Relaxed structures: Si3N4

One point defect at a time was put into Si3N4: N vacancy (site 4 of 4); Si vacancy (site 2 of 2); Si interstitial. The perfect cell has 28 atoms. Its lattice was held, and the atoms relaxed.

A neutral N vacancy (site 4 of 4) in Si3N4 (P31c), 28-atom cell, spin-polarized, relaxed in PBE (VASP):
{"group": "P3", "cell": {"a": 7.809, "c": 5.66}, "sites": [["N", "1a", 0, 0, 0.0102], ["N", "1a", 0, 0, 0.5102], ["N", "1b", "1/3", "2/3", 0.8602], ["N", "3d", 0.0047, 0.6863, 0.7645], ["N", "3d", 0.0429, 0.3899, 0.5318], ["N", "3d", 0.3185, 0.3154, 0.265], ["N", "3d", 0.3953, 0.051, 0.0298], ["Si", "3d", 0.0819, 0.5127, 0.804], ["Si", "3d", 0.088, 0.8343, 0.5109], ["Si", "3d", 0.2536, 0.1675, 0.0112], ["Si", "3d", 0.5184, 0.0937, 0.3055]]}
